Relaxed structures: InBSb2

Hydrostatic pressure was applied to InBSb2. The atoms and the lattice relaxed at each pressure.

InBSb2 (R3m), at 1 GPa, relaxed in r2SCAN (VASP):
{"group": "R3m", "cell": {"a": 4.113, "c": 21.141}, "sites": [["B", "3a", 0, 0, 0.9987], ["In", "3a", 0, 0, 0.4961], ["Sb", "3a", 0, 0, 0.3639], ["Sb", "3a", 0, 0, 0.8913]]}

InBSb2 (R3m), at 1 GPa, relaxed in PBEsol (VASP):
{"group": "R3m", "cell": {"a": 4.042, "c": 21.27}, "sites": [["B", "3a", 0, 0, 0.9992], ["In", "3a", 0, 0, 0.4945], ["Sb", "3a", 0, 0, 0.3634], ["Sb", "3a", 0, 0, 0.8929]]}

InBSb2 (R3m), at 1 GPa, relaxed in PBE (CP2K):
{"group": "R3m", "cell": {"a": 4.128, "c": 21.499}, "sites": [["B", "3a", 0, 0, 0.9988], ["In", "3a", 0, 0, 0.4953], ["Sb", "3a", 0, 0, 0.3632], ["Sb", "3a", 0, 0, 0.8927]]}

InBSb2 (R3m), at 2 GPa, relaxed in r2SCAN (VASP):
{"group": "R3m", "cell": {"a": 3.521, "c": 26.6}, "sites": [["B", "3a", 0, 0, 0.0019], ["In", "3a", 0, 0, 0.5243], ["Sb", "3a", 0, 0, 0.0865], ["Sb", "3a", 0, 0, 0.6373]]}

InBSb2 (R3m), at 2 GPa, relaxed in PBEsol (VASP):
{"group": "R3m", "cell": {"a": 3.492, "c": 26.279}, "sites": [["B", "3a", 0, 0, 0.0023], ["In", "3a", 0, 0, 0.5231], ["Sb", "3a", 0, 0, 0.0878], ["Sb", "3a", 0, 0, 0.6368]]}

InBSb2 (R3m), at 2 GPa, relaxed in PBE (CP2K):
{"group": "R3m", "cell": {"a": 3.552, "c": 26.765}, "sites": [["B", "3a", 0, 0, 0.0019], ["In", "3a", 0, 0, 0.5237], ["Sb", "3a", 0, 0, 0.0866], ["Sb", "3a", 0, 0, 0.6378]]}

InBSb2 (R3m), at 3 GPa, relaxed in PBEsol (VASP):
{"group": "R3m", "cell": {"a": 3.961, "c": 21.334}, "sites": [["B", "3a", 0, 0, 0.9995], ["In", "3a", 0, 0, 0.493], ["Sb", "3a", 0, 0, 0.3634], ["Sb", "3a", 0, 0, 0.8941]]}

InBSb2 (R3m), at 3 GPa, relaxed in PBE (CP2K):
{"group": "R3m", "cell": {"a": 4.05, "c": 21.48}, "sites": [["B", "3a", 0, 0, 0.9991], ["In", "3a", 0, 0, 0.494], ["Sb", "3a", 0, 0, 0.3632], ["Sb", "3a", 0, 0, 0.8936]]}
